Relaxed structures: TiIrAs

In TiIrAs, every Ti atom was replaced by Zr or Hf. Each began in the structure of TiIrAs, and the atoms and the lattice relaxed within its symmetry.

TiIrAs (F-43m), relaxed in SCAN+rVV10 (VASP):
{"group": "F-43m", "cell": {"a": 5.85}, "sites": [["As", "4b", 0, 0, 0.5], ["Ir", "4c", 0.25, 0.25, 0.25], ["Ti", "4a", 0, 0, 0]]}

TiIrAs (F-43m), relaxed in SCAN (GPAW):
{"group": "F-43m", "cell": {"a": 5.854}, "sites": [["As", "4b", 0, 0, 0.5], ["Ir", "4c", 0.25, 0.25, 0.25], ["Ti", "4a", 0, 0, 0]]}

ZrIrAs (F-43m), relaxed in LDA (ABINIT):
{"group": "F-43m", "cell": {"a": 6.05}, "sites": [["As", "4b", 0, 0, 0.5], ["Ir", "4c", 0.25, 0.25, 0.25], ["Zr", "4a", 0, 0, 0]]}

ZrIrAs (F-43m), relaxed in SCAN+rVV10 (VASP):
{"group": "F-43m", "cell": {"a": 6.072}, "sites": [["As", "4b", 0, 0, 0.5], ["Ir", "4c", 0.25, 0.25, 0.25], ["Zr", "4a", 0, 0, 0]]}

ZrIrAs (F-43m), relaxed in SCAN (GPAW):
{"group": "F-43m", "cell": {"a": 6.071}, "sites": [["As", "4b", 0, 0, 0.5], ["Ir", "4c", 0.25, 0.25, 0.25], ["Zr", "4a", 0, 0, 0]]}

HfIrAs (F-43m), relaxed in SCAN+rVV10 (VASP):
{"group": "F-43m", "cell": {"a": 6.025}, "sites": [["As", "4b", 0, 0, 0.5], ["Hf", "4a", 0, 0, 0], ["Ir", "4c", 0.25, 0.25, 0.25]]}

HfIrAs (F-43m), relaxed in SCAN (GPAW):
{"group": "F-43m", "cell": {"a": 6.037}, "sites": [["As", "4b", 0, 0, 0.5], ["Hf", "4a", 0, 0, 0], ["Ir", "4c", 0.25, 0.25, 0.25]]}

HfIrAs (F-43m), held on the lattice of TiIrAs, relaxed in r2SCAN (VASP):
{"group": "F-43m", "cell": {"a": 5.905}, "sites": [["As", "4b", 0, 0, 0.5], ["Hf", "4a", 0, 0, 0], ["Ir", "4c", 0.25, 0.25, 0.25]]}

HfIrAs (F-43m), held on the lattice of TiIrAs, relaxed in PBEsol (Quantum ESPRESSO):
{"group": "F-43m", "cell": {"a": 5.878}, "sites": [["As", "4b", 0, 0, 0.5], ["Hf", "4a", 0, 0, 0], ["Ir", "4c", 0.25, 0.25, 0.25]]}

HfIrAs (F-43m), held on the lattice of TiIrAs, relaxed in LDA (ABINIT):
{"group": "F-43m", "cell": {"a": 5.831}, "sites": [["As", "4b", 0, 0, 0.5], ["Hf", "4a", 0, 0, 0], ["Ir", "4c", 0.25, 0.25, 0.25]]}

HfIrAs (F-43m), held on the lattice of TiIrAs, relaxed in SCAN+rVV10 (VASP):
{"group": "F-43m", "cell": {"a": 5.85}, "sites": [["As", "4b", 0, 0, 0.5], ["Hf", "4a", 0, 0, 0], ["Ir", "4c", 0.25, 0.25, 0.25]]}

HfIrAs (F-43m), held on the lattice of TiIrAs, relaxed in SCAN (GPAW):
{"group": "F-43m", "cell": {"a": 5.854}, "sites": [["As", "4b", 0, 0, 0.5], ["Hf", "4a", 0, 0, 0], ["Ir", "4c", 0.25, 0.25, 0.25]]}
